Relaxed structures: WMoO6

The amount of N in WMoO6 was varied, by putting it in place of one O atom (next to 1 W) in cells of 32, 16 and 8 atoms. In each cell the atoms and the lattice relaxed.

N substituting for O (next to 1 W) in WMoO6 (P4mm), 16.7% N, spin-polarized, relaxed in PBEsol (VASP):
8
Lattice="0 0 3.9864 5.3249 0 0 0 5.3249 0" pbc="T T T"
O 1.32 1.32 0.002
O 4.005 1.32 0.002
O 1.32 4.005 0.002
O 4.005 4.005 0.002
Mo 0 0 0.29
N 2.662 2.662 1.923
O 0 0 2.025
W 2.662 2.662 3.726
